Relaxed structures: CsICl6

Biaxial strain was applied to CsICl6 in the (0001) plane. Positive strain is tensile. Indices refer to the conventional cell of the ordered crystal (R-3). The atoms and the rest of the lattice relaxed, so that the only stress is the imposed one.

CsICl6 (R-3), relaxed in PBEsol (GPAW):
{"group": "R-3", "cell": {"a": 9.685, "c": 8.88}, "sites": [["Cl", "18f", 0.0544, 0.8244, 0.6663], ["Cs", "3a", 0, 0, 0], ["I", "3b", 0, 0, 0.5]]}

CsICl6 (R-3), relaxed in PBEsol+D3(BJ) (VASP):
{"group": "R-3", "cell": {"a": 9.409, "c": 8.728}, "sites": [["Cl", "18f", 0.0524, 0.8184, 0.6677], ["Cs", "3a", 0, 0, 0], ["I", "3b", 0, 0, 0.5]]}

CsICl6 (R-3), -1.5% biaxial strain in the (0001) plane, relaxed in HSE06 (VASP):
{"group": "R-3", "cell": {"a": 9.997, "c": 9.194}, "sites": [["Cl", "18f", 0.0565, 0.8347, 0.6581], ["Cs", "3a", 0, 0, 0], ["I", "3b", 0, 0, 0.5]]}

CsICl6 (R-3), -1.5% biaxial strain in the (0001) plane, relaxed in PBEsol (GPAW):
{"group": "R-3", "cell": {"a": 9.536, "c": 8.933}, "sites": [["Cl", "18f", 0.0527, 0.8205, 0.6658], ["Cs", "3a", 0, 0, 0], ["I", "3b", 0, 0, 0.5]]}

CsICl6 (R-3), -1.5% biaxial strain in the (0001) plane, relaxed in r2SCAN (VASP):
{"group": "R-3", "cell": {"a": 9.639, "c": 9.101}, "sites": [["Cl", "18f", 0.0527, 0.8229, 0.6616], ["Cs", "3a", 0, 0, 0], ["I", "3b", 0, 0, 0.5]]}

CsICl6 (R-3), -1.5% biaxial strain in the (0001) plane, relaxed in PBEsol+D3(BJ) (SIESTA):
{"group": "R-3", "cell": {"a": 9.193, "c": 8.738}, "sites": [["Cl", "18f", 0.0467, 0.8071, 0.6726], ["Cs", "3a", 0, 0, 0], ["I", "3b", 0, 0, 0.5]]}

CsICl6 (R-3), -3% biaxial strain in the (0001) plane, relaxed in HSE06 (VASP):
{"group": "R-3", "cell": {"a": 9.844, "c": 9.258}, "sites": [["Cl", "18f", 0.0551, 0.8309, 0.6573], ["Cs", "3a", 0, 0, 0], ["I", "3b", 0, 0, 0.5]]}

CsICl6 (R-3), -3% biaxial strain in the (0001) plane, relaxed in PBEsol (GPAW):
{"group": "R-3", "cell": {"a": 9.391, "c": 8.993}, "sites": [["Cl", "18f", 0.0516, 0.8171, 0.6653], ["Cs", "3a", 0, 0, 0], ["I", "3b", 0, 0, 0.5]]}

CsICl6 (R-3), -3% biaxial strain in the (0001) plane, relaxed in r2SCAN (VASP):
{"group": "R-3", "cell": {"a": 9.492, "c": 9.163}, "sites": [["Cl", "18f", 0.0517, 0.8197, 0.6611], ["Cs", "3a", 0, 0, 0], ["I", "3b", 0, 0, 0.5]]}

CsICl6 (R-3), -3% biaxial strain in the (0001) plane, relaxed in PBEsol+D3(BJ) (SIESTA):
{"group": "R-3", "cell": {"a": 9.053, "c": 8.791}, "sites": [["Cl", "18f", 0.0461, 0.8047, 0.6728], ["Cs", "3a", 0, 0, 0], ["I", "3b", 0, 0, 0.5]]}

CsICl6 (R-3), -4.5% biaxial strain in the (0001) plane, relaxed in HSE06 (VASP):
{"group": "R-3", "cell": {"a": 9.692, "c": 9.329}, "sites": [["Cl", "18f", 0.0538, 0.8272, 0.6564], ["Cs", "3a", 0, 0, 0], ["I", "3b", 0, 0, 0.5]]}

CsICl6 (R-3), -4.5% biaxial strain in the (0001) plane, relaxed in PBEsol (GPAW):
{"group": "R-3", "cell": {"a": 9.245, "c": 9.061}, "sites": [["Cl", "18f", 0.0504, 0.8138, 0.6648], ["Cs", "3a", 0, 0, 0], ["I", "3b", 0, 0, 0.5]]}

CsICl6 (R-3), -4.5% biaxial strain in the (0001) plane, relaxed in r2SCAN (VASP):
{"group": "R-3", "cell": {"a": 9.345, "c": 9.231}, "sites": [["Cl", "18f", 0.0505, 0.8164, 0.6605], ["Cs", "3a", 0, 0, 0], ["I", "3b", 0, 0, 0.5]]}

CsICl6 (R-3), -4.5% biaxial strain in the (0001) plane, relaxed in PBEsol+D3(BJ) (VASP):
{"group": "R-3", "cell": {"a": 8.987, "c": 8.889}, "sites": [["Cl", "18f", 0.049, 0.8093, 0.6674], ["Cs", "3a", 0, 0, 0], ["I", "3b", 0, 0, 0.5]]}

CsICl6 (R-3), -4.5% biaxial strain in the (0001) plane, other dimensions held, relaxed in HSE06 (VASP):
{"group": "R-3", "cell": {"a": 9.692, "c": 9.139}, "sites": [["Cl", "18f", 0.0531, 0.8265, 0.6592], ["Cs", "3a", 0, 0, 0], ["I", "3b", 0, 0, 0.5]]}

CsICl6 (R-3), -4.5% biaxial strain in the (0001) plane, other dimensions held, relaxed in PBEsol (GPAW):
{"group": "R-3", "cell": {"a": 9.245, "c": 8.879}, "sites": [["Cl", "18f", 0.0503, 0.8134, 0.6675], ["Cs", "3a", 0, 0, 0], ["I", "3b", 0, 0, 0.5]]}

CsICl6 (R-3), -4.5% biaxial strain in the (0001) plane, other dimensions held, relaxed in r2SCAN (VASP):
{"group": "R-3", "cell": {"a": 9.345, "c": 9.049}, "sites": [["Cl", "18f", 0.0505, 0.8161, 0.6631], ["Cs", "3a", 0, 0, 0], ["I", "3b", 0, 0, 0.5]]}

CsICl6 (R-3), -4.5% biaxial strain in the (0001) plane, other dimensions held, relaxed in PBEsol+D3(BJ) (SIESTA):
{"group": "R-3", "cell": {"a": 8.913, "c": 8.689}, "sites": [["Cl", "18f", 0.0453, 0.8019, 0.6752], ["Cs", "3a", 0, 0, 0], ["I", "3b", 0, 0, 0.5]]}
